Relaxed structures: BaZnSe2

In BaZnSe2, one Zn atom in 8 was replaced by Ga, In or Sb. All runs used one cell of 32 atoms, in which the atoms and the lattice relaxed.

Ga substituting for Zn in BaZnSe2 (P42/m), 1 in 8, spin-polarized, relaxed in HSE06:
{"group": "I-4", "cell": {"a": 14.655, "c": 10.748}, "sites": [["Ba", "8g", 0.0005, 0.2517, 0.8751], ["Ba", "8g", 0.0011, 0.2511, 0.3765], ["Ga", "2a", 0, 0, 0], ["Se", "8g", 0.0687, 0.3732, 0.6257], ["Se", "8g", 0.0688, 0.3735, 0.1246], ["Se", "8g", 0.0689, 0.8735, 0.626], ["Se", "8g", 0.0733, 0.8687, 0.1308], ["Zn", "2b", 0, 0, 0.5], ["Zn", "2c", 0, 0.5, 0.25], ["Zn", "2d", 0, 0.5, 0.75], ["Zn", "4e", 0, 0, 0.2507], ["Zn", "4f", 0, 0.5, 0.5002]]}

Ga substituting for Zn in BaZnSe2 (P42/m), 1 in 8, spin-polarized, relaxed in PBEsol:
{"group": "I-4", "cell": {"a": 14.42, "c": 10.569}, "sites": [["Ba", "8g", 0.0022, 0.2523, 0.8749], ["Ba", "8g", 0.0033, 0.2512, 0.3762], ["Ga", "2a", 0, 0, 0], ["Se", "8g", 0.0676, 0.8709, 0.6262], ["Se", "8g", 0.0693, 0.3715, 0.6255], ["Se", "8g", 0.0696, 0.3719, 0.1248], ["Se", "8g", 0.072, 0.8668, 0.1291], ["Zn", "2b", 0, 0, 0.5], ["Zn", "2c", 0, 0.5, 0.25], ["Zn", "2d", 0, 0.5, 0.75], ["Zn", "4e", 0, 0, 0.2509], ["Zn", "4f", 0, 0.5, 0.5001]]}

Ga substituting for Zn in BaZnSe2 (P42/m), 1 in 8, spin-polarized, relaxed in r2SCAN:
{"group": "I-4", "cell": {"a": 14.666, "c": 10.672}, "sites": [["Ba", "8g", 0.0013, 0.2518, 0.8754], ["Ba", "8g", 0.0022, 0.2512, 0.3766], ["Ga", "2a", 0, 0, 0], ["Se", "8g", 0.0677, 0.8735, 0.6265], ["Se", "8g", 0.0686, 0.3735, 0.6256], ["Se", "8g", 0.0688, 0.3739, 0.1247], ["Se", "8g", 0.0728, 0.8683, 0.1302], ["Zn", "2b", 0, 0, 0.5], ["Zn", "2c", 0, 0.5, 0.25], ["Zn", "2d", 0, 0.5, 0.75], ["Zn", "4e", 0, 0, 0.25], ["Zn", "4f", 0, 0.5, 0.5001]]}

In substituting for Zn in BaZnSe2 (P42/m), 1 in 8, spin-polarized, relaxed in HSE06:
{"group": "I-4", "cell": {"a": 14.686, "c": 10.8}, "sites": [["Ba", "8g", 0.0001, 0.7476, 0.378], ["Ba", "8g", 0.0022, 0.7472, 0.8753], ["In", "2a", 0, 0, 0], ["Se", "8g", 0.0669, 0.3727, 0.6265], ["Se", "8g", 0.067, 0.3734, 0.1242], ["Se", "8g", 0.0706, 0.8744, 0.6258], ["Se", "8g", 0.0797, 0.8647, 0.1388], ["Zn", "2b", 0, 0, 0.5], ["Zn", "2c", 0, 0.5, 0.25], ["Zn", "2d", 0, 0.5, 0.75], ["Zn", "4e", 0, 0, 0.2547], ["Zn", "4f", 0, 0.5, 0.5005]]}

In substituting for Zn in BaZnSe2 (P42/m), 1 in 8, spin-polarized, relaxed in PBEsol:
{"group": "I-4", "cell": {"a": 14.448, "c": 10.62}, "sites": [["Ba", "8g", 0.0005, 0.2529, 0.8757], ["Ba", "8g", 0.0044, 0.2528, 0.3781], ["In", "2a", 0, 0, 0], ["Se", "8g", 0.0683, 0.3714, 0.6267], ["Se", "8g", 0.0684, 0.8711, 0.6257], ["Se", "8g", 0.0687, 0.3723, 0.1242], ["Se", "8g", 0.0778, 0.8618, 0.1377], ["Zn", "2b", 0, 0, 0.5], ["Zn", "2c", 0, 0.5, 0.25], ["Zn", "2d", 0, 0.5, 0.75], ["Zn", "4e", 0, 0, 0.2551], ["Zn", "4f", 0, 0.5, 0.5006]]}

In substituting for Zn in BaZnSe2 (P42/m), 1 in 8, spin-polarized, relaxed in r2SCAN:
{"group": "I-4", "cell": {"a": 14.7, "c": 10.718}, "sites": [["Ba", "8g", 0.0014, 0.2526, 0.378], ["Ba", "8g", 0.0015, 0.7473, 0.876], ["In", "2a", 0, 0, 0], ["Se", "8g", 0.0669, 0.3731, 0.6265], ["Se", "8g", 0.0672, 0.3739, 0.1243], ["Se", "8g", 0.0693, 0.8744, 0.6263], ["Se", "8g", 0.0795, 0.8637, 0.138], ["Zn", "2b", 0, 0, 0.5], ["Zn", "2c", 0, 0.5, 0.25], ["Zn", "2d", 0, 0.5, 0.75], ["Zn", "4e", 0, 0, 0.2542], ["Zn", "4f", 0, 0.5, 0.5005]]}

Sb substituting for Zn in BaZnSe2 (P42/m), 1 in 8, spin-polarized, relaxed in HSE06:
32
Lattice="0.1003 0.1597 10.5798 7.4069 7.509 5.4662 -7.3814 7.3222 -5.2501" pbc="T T T"
Ba -3.553 7.609 -2.451
Se -5.696 8.707 -0.174
Ba -0.354 3.677 0.244
Se -1.921 6.511 0.155
Zn 0.018 7.462 1.435
Sb 0.414 14.02 2.025
Ba -3.632 7.687 2.715
Se -0.903 9.444 2.697
Se 2.177 12.311 2.685
Se 0.935 5.575 2.776
Se -1.801 2.474 2.883
Zn -0.387 0.802 3.819
Zn 0.056 7.57 4.046
Se 2.002 8.453 5.33
Ba -0.333 3.959 5.421
Se 5.441 6.076 5.361
Se -1.881 6.764 5.391
Ba 0.403 11.245 5.41
Se -5.666 8.374 5.578
Zn 0.088 0.132 6.505
Zn 0.115 7.551 6.695
Se -1.005 1.865 8.006
Se 0.956 5.618 8.045
Ba 3.737 7.382 7.971
Se -0.753 9.48 8.03
Se 1.244 13.214 8.078
Zn 0.118 7.528 9.367
Se 5.763 6.504 10.559
Ba 0.452 11.169 10.586
Se 2.043 8.416 10.66
Ba 3.818 7.393 13.272
Zn 7.307 7.496 14.785

Sb substituting for Zn in BaZnSe2 (P42/m), 1 in 8, spin-polarized, relaxed in PBEsol:
32
Lattice="0.1156 0.1441 10.4204 7.2038 7.2901 5.3887 -7.0488 6.9911 -5.1906" pbc="T T T"
Se -4.585 4.686 -2.715
Ba -3.366 7.688 -2.421
Ba -0.648 3.526 0.227
Se -1.956 6.439 0.159
Zn 0.058 7.152 1.421
Sb 0.613 13.454 2.01
Ba -3.494 7.874 2.611
Se -0.575 9.274 2.599
Se -2.061 2.271 2.833
Se 0.74 5.191 2.781
Zn -0.451 0.788 3.747
Zn 0.14 7.319 3.961
Se 1.502 1.598 5.009
Se 2.168 7.944 5.224
Se 5.463 5.614 5.303
Se -1.882 6.809 5.269
Ba 0.873 10.828 5.309
Ba -0.808 3.841 5.393
Se -5.434 8.153 5.464
Zn 0.076 0.149 6.403
Zn 0.192 7.277 6.574
Ba 3.668 6.768 7.834
Se -1.197 1.7 7.913
Se 0.788 5.255 7.893
Se -0.427 9.261 7.926
Se 1.571 12.814 7.902
Zn 0.165 7.222 9.23
Zn 0.102 14.222 9.372
Se 5.702 6.141 10.379
Ba 1.09 10.721 10.386
Se 2.188 7.797 10.522
Ba 3.778 6.678 13.1

Sb substituting for Zn in BaZnSe2 (P42/m), 1 in 8, spin-polarized, relaxed in r2SCAN:
32
Lattice="0.104 0.1506 10.5411 7.3705 7.4541 5.4435 -7.2597 7.1921 -5.239" pbc="T T T"
Ba -3.47 7.77 -2.449
Se -5.69 8.701 -0.177
Ba -0.559 3.623 0.23
Se -1.942 6.557 0.156
Zn 0.05 7.351 1.433
Sb 0.568 13.828 2.037
Ba -3.59 7.905 2.662
Se -0.693 9.425 2.654
Se 2.486 12.262 2.696
Se 0.814 5.411 2.789
Se -1.969 2.334 2.864
Zn -0.44 0.778 3.803
Zn 0.103 7.491 4.014
Se 5.525 5.852 5.333
Se -1.891 6.867 5.343
Se 2.104 8.214 5.296
Ba -0.64 3.919 5.427
Ba 0.714 11.111 5.383
Se -5.62 8.324 5.549
Zn 0.077 0.138 6.485
Zn 0.158 7.461 6.655
Ba 3.74 7.053 7.923
Se -1.13 1.764 7.993
Se 0.843 5.466 7.994
Se -0.546 9.43 8.007
Se 1.46 13.128 8.022
Zn 0.149 7.417 9.332
Se 5.806 6.35 10.518
Ba 0.85 11.013 10.523
Se 2.138 8.115 10.628
Ba 3.825 7.029 13.241
Zn 7.278 7.404 14.727
